Relaxed structures: MoTe2

Biaxial strain was applied to MoTe2 in the (001) plane. Positive strain is tensile. The atoms and the rest of the lattice relaxed, so that the only stress is the imposed one.

MoTe2 (P21/m), +1.5% biaxial strain in the (001) plane, relaxed in PBE+D3(BJ) (VASP):
{"group": "P2_1/m", "cell": {"a": 6.432, "b": 3.521, "c": 13.081, "beta": 94.13}, "sites": [["Mo", "2e", 0.1827, 0.25, 0.0079], ["Mo", "2e", 0.3192, 0.75, 0.5064], ["Te", "2e", 0.0545, 0.25, 0.3933], ["Te", "2e", 0.0964, 0.75, 0.1563], ["Te", "2e", 0.4118, 0.75, 0.8938], ["Te", "2e", 0.4427, 0.25, 0.6555]]}

MoTe2 (P21/m), +4.5% biaxial strain in the (001) plane, relaxed in PBE+D3(BJ) (VASP):
{"group": "P2_1/m", "cell": {"a": 6.622, "b": 3.625, "c": 12.791, "beta": 93.87}, "sites": [["Mo", "2e", 0.1838, 0.25, 0.0075], ["Mo", "2e", 0.3171, 0.75, 0.5061], ["Te", "2e", 0.0575, 0.25, 0.3943], ["Te", "2e", 0.0954, 0.75, 0.1561], ["Te", "2e", 0.4132, 0.75, 0.8947], ["Te", "2e", 0.4405, 0.25, 0.6552]]}

MoTe2 (P21/m), +4.5% biaxial strain in the (001) plane, other dimensions held, relaxed in PBE+D3(BJ) (VASP):
{"group": "P2_1/m", "cell": {"a": 6.622, "b": 3.625, "c": 13.27, "beta": 94.24}, "sites": [["Mo", "2e", 0.183, 0.25, 0.0075], ["Mo", "2e", 0.3185, 0.75, 0.5062], ["Te", "2e", 0.0567, 0.25, 0.3969], ["Te", "2e", 0.0973, 0.75, 0.1516], ["Te", "2e", 0.4113, 0.75, 0.8973], ["Te", "2e", 0.4425, 0.25, 0.6508]]}
